Relaxed structures: SnGe7

In SnGe7, every Sn atom was replaced by Si or Pb. Each began in the structure of SnGe7, and the atoms and the lattice relaxed within its symmetry.

SnGe7 (Amm2), relaxed in PBE (GPAW):
{"group": "Amm2", "cell": {"a": 4.164, "b": 8.328, "c": 11.747}, "sites": [["Ge", "2a", 0, 0, 0.0008], ["Ge", "2a", 0, 0, 0.4907], ["Ge", "2b", 0.5, 0, 0.1258], ["Ge", "4d", 0, 0.2497, 0.3749], ["Ge", "4e", 0.5, 0.2414, 0.2541], ["Sn", "2b", 0.5, 0, 0.6248]]}

SnGe7 (Amm2), relaxed in rev-vdW-DF2 (VASP):
{"group": "Amm2", "cell": {"a": 4.17, "b": 8.298, "c": 11.758}, "sites": [["Ge", "2a", 0, 0, 0.0012], ["Ge", "2a", 0, 0, 0.491], ["Ge", "2b", 0.5, 0, 0.1251], ["Ge", "4d", 0, 0.2498, 0.8745], ["Ge", "4e", 0.5, 0.2412, 0.2545], ["Sn", "2b", 0.5, 0, 0.6246]]}

SiGe7 (Amm2), relaxed in rev-vdW-DF2 (VASP):
{"group": "Amm2", "cell": {"a": 4.051, "b": 8.099, "c": 11.422}, "sites": [["Ge", "2a", 0, 0, 0.5037], ["Ge", "2a", 0, 0, 0.9996], ["Ge", "2b", 0.5, 0, 0.1249], ["Ge", "4d", 0, 0.2498, 0.375], ["Ge", "4e", 0.5, 0.2465, 0.7483], ["Si", "2b", 0.5, 0, 0.6253]]}

PbGe7 (Amm2), relaxed in rev-vdW-DF2 (VASP):
{"group": "Amm2", "cell": {"a": 4.183, "b": 8.385, "c": 11.966}, "sites": [["Ge", "2a", 0, 0, 0.0016], ["Ge", "2a", 0, 0, 0.4852], ["Ge", "2b", 0.5, 0, 0.1247], ["Ge", "4d", 0, 0.2489, 0.8746], ["Ge", "4e", 0.5, 0.2354, 0.2561], ["Pb", "2b", 0.5, 0, 0.6271]]}

PbGe7 (Amm2), relaxed in r2SCAN (VASP):
{"group": "Amm2", "cell": {"a": 4.13, "b": 8.291, "c": 11.717}, "sites": [["Ge", "2a", 0, 0, 0.0012], ["Ge", "2a", 0, 0, 0.4857], ["Ge", "2b", 0.5, 0, 0.1262], ["Ge", "4d", 0, 0.2497, 0.3748], ["Ge", "4e", 0.5, 0.2371, 0.2559], ["Pb", "2b", 0.5, 0, 0.6256]]}
